Relaxed structures: SnSO4

In a sheet of SnSO4, a fraction x of the S atoms was replaced by Se. Every composition used one cell of 12 atoms with 2 of these sites, and the atoms and the in-plane lattice relaxed.

A sheet of Sn2SeSO8, relaxed in PBEsol (VASP):
12
Lattice="7.7513 0.003 0 -0.0021 5.5267 0 0 0 17.9817" pbc="T T F"
O 4.248 4.151 6.522
O 6.025 2.946 7.719
S 5.128 4.151 7.661
O 6.024 5.357 7.719
Sn 2.149 4.15 8.629
O 0.331 1.386 8.913
O 4.312 4.151 8.96
Sn 5.926 1.388 9.252
O 2.256 0.052 10.264
O 2.255 2.722 10.264
Se 1.238 1.386 10.362
O 0.225 1.386 11.625

A sheet of SnSeO4, relaxed in PBEsol (VASP):
12
Lattice="7.8755 0.003 0 -0.0022 5.6284 0 0 0 18.1177" pbc="T T F"
O 4.201 4.227 6.344
Se 5.198 4.228 7.617
O 6.214 2.888 7.719
O 6.213 5.568 7.719
Sn 2.131 4.226 8.81
O 0.357 1.412 9.05
O 4.294 4.227 9.068
Sn 6.07 1.414 9.308
O 2.278 0.072 10.399
O 2.277 2.752 10.399
Se 1.262 1.412 10.501
O 0.264 1.412 11.774
